Relaxed structures: Pb

In pure Pb, every Pb atom was replaced by Zn, Sn or Sb. Each began in the structure of Pb, and the atoms and the lattice relaxed within its symmetry.

Zn (Fm-3m), unstable to distortion according to a learned potential, relaxed in PBE (VASP):
{"group": "Fm-3m", "cell": {"a": 3.928}, "sites": [["Zn", "4a", 0, 0, 0]]}
